Computed properties of NiZrO3 (R3c)

This crystal was derived from MnTiO3 (R3c) by replacing Mn by Ni, then replacing Ti by Zr.

Method
Structure relaxed by r2SCAN in the program VASP. Also run on that structure: the hybrid HSE06 (VASP). Relaxed separately: PBEsol (VASP) and the machine-learned potential SevenNet-l3i5.

Computing times, on virtual CPUs of a shared server
Method | k-points | One run
r2SCAN (VASP) | 6×6×6 | not given
r2SCAN (GPAW) | 6×6×6 | 6 min on 8 CPUs
PBEsol (VASP) | 6×6×6 | not given
mBJ (VASP) | 6×6×6 | not given
HSE06 (VASP) | 3×3×3 | not given
SevenNet-l3i5 | n/a | under 1 s on 1 CPU
One run is the wall time to compute the 10-atom cell from scratch, at fixed geometry with those k-points, plus any analysis of its bands, orbitals and charges, which differs between methods.

The HSE06 k-mesh misses a band edge, which was reached by a step of 0.12 eV along the r2SCAN bands. Bulk NiZrO3 was computed with one antiparallel order, which can lower its symmetry. At its relaxed geometry under PBEsol, the parallel order ends about 90 meV per magnetic atom higher, and no other order was tried.

Structure
The crystal is trigonal (R3c). Its primitive cell in fractional coordinates:
a, b, c = 5.645, 5.645, 5.645 Å; α, β, γ = 55.11°, 55.11°, 55.11°
O 0.8976 0.5846 0.1935
O 0.5846 0.1935 0.8976
O 0.1935 0.8976 0.5846
O 0.0846 0.3976 0.6935
O 0.6935 0.0846 0.3976
O 0.3976 0.6935 0.0846
Zr 0.4973 0.4973 0.4973
Zr 0.9973 0.9973 0.9973
Ni 0.7934 0.7934 0.7934
Ni 0.2934 0.2934 0.2934

Zr has 6 O at 2.04 to 2.19 Å; Ni has 6 O at 2.05 to 2.13 Å.

Properties
Property | Method and value
Band gap (eV) | r2SCAN gives 2.70, HSE06 gives 5.10, PBEsol gives 1.15
Formation energy (eV/atom) | r2SCAN gives −2.693, PBEsol gives −2.341
Volume per atom (Å³) | r2SCAN gives 11.27, PBEsol gives 11.02, SevenNet-l3i5 gives 11.72
Bulk modulus (GPa) | SevenNet-l3i5 gives 163

In r2SCAN the gap is indirect; the valence edge is mainly Ni d and O p; the conduction edge is mainly Ni d.

Stability
At 0 K, SevenNet-l3i5 finds no imaginary vibration in a supercell of 80 atoms.